Relaxed structures: PbFCl

Films of PbFCl with (100) faces were cut to different thicknesses. Each has the bulk's composition, and bare surfaces. The in-plane lattice was held at the bulk's, and all atoms relaxed.

The (100) surface of PbFCl (P4/nmm), 4.0 Å film, relaxed in LDA (Quantum ESPRESSO):
6
Lattice="4.0148 0 0 0 7.0661 0 0 0 15.0083" pbc="T T F"
Cl 0 2.504 6.304
F 2.007 6.863 6.546
Pb 0 5.507 7.012
Pb 2.007 1.559 7.996
F 0 0.203 8.462
Cl 2.007 4.562 8.704

The (100) surface of PbFCl (P4/nmm), 6.0 Å film, relaxed in LDA (Quantum ESPRESSO):
9
Lattice="4.0148 0 0 0 7.0661 0 0 0 17.0165" pbc="T T F"
F 2.007 6.856 6.467
Cl 0 2.605 6.642
Pb 0 5.65 6.602
Pb 2.007 1.65 8.508
Cl 2.007 4.611 8.508
F 0 6.937 8.508
Cl 0 2.605 10.375
Pb 0 5.65 10.414
F 2.007 6.856 10.55

The (100) surface of PbFCl (P4/nmm), 8.0 Å film, relaxed in LDA (Quantum ESPRESSO):
12
Lattice="4.0148 0 0 0 7.0661 0 0 0 19.0248" pbc="T T F"
Cl 0 2.438 6.463
F 2.007 6.769 6.525
Pb 0 5.446 6.793
Pb 2.007 1.421 8.19
F 0 6.971 8.487
Cl 2.007 4.52 8.597
Cl 0 2.546 10.428
F 2.007 0.095 10.538
Pb 0 5.645 10.835
Pb 2.007 1.62 12.231
F 0 0.297 12.5
Cl 2.007 4.628 12.562

The (100) surface of PbFCl (P4/nmm), 10.0 Å film, relaxed in LDA (Quantum ESPRESSO):
15
Lattice="4.0148 0 0 0 7.0661 0 0 0 21.0331" pbc="T T F"
F 2.007 6.879 6.522
Cl 0 2.554 6.57
Pb 0 5.605 6.667
Pb 2.007 1.571 8.361
Cl 2.007 4.587 8.506
F 0 7.014 8.46
Cl 0 2.5 10.517
Pb 0 5.707 10.517
F 2.007 7.058 10.517
Cl 2.007 4.587 12.527
F 0 7.014 12.573
Pb 2.007 1.571 12.672
Pb 0 5.605 14.366
Cl 0 2.554 14.463
F 2.007 6.879 14.511
